Relaxed structures: WO3

The amount of Ta in WO3 was varied, by putting it in place of one W atom in cells of 36 and 16 atoms. In each cell the atoms and the lattice relaxed.

Ta substituting for W in WO3 (Pm-3m), 11.1% Ta, relaxed in PBEsol (Quantum ESPRESSO):
{"group": "R-3", "cell": {"a": 9.33, "c": 19.76}, "sites": [["O", "9d", 0, 0.5, 0.5], ["O", "18f", 0.0015, 0.1719, 0.0568], ["O", "18f", 0.0022, 0.1672, 0.3883], ["O", "18f", 0.0034, 0.8363, 0.2765], ["O", "18f", 0.0045, 0.5048, 0.1664], ["Ta", "3a", 0, 0, 0], ["W", "6c", 0, 0, 0.334], ["W", "18f", 0.0002, 0.6676, 0.8889]]}

Ta substituting for W in WO3 (Pm-3m), 25% Ta, relaxed in PBEsol (Quantum ESPRESSO):
{"group": "Im-3m", "cell": {"a": 7.647}, "sites": [["O", "12d", 0, 0.25, 0.5], ["O", "12e", 0, 0, 0.2554], ["Ta", "2a", 0, 0, 0], ["W", "6b", 0, 0, 0.5]]}
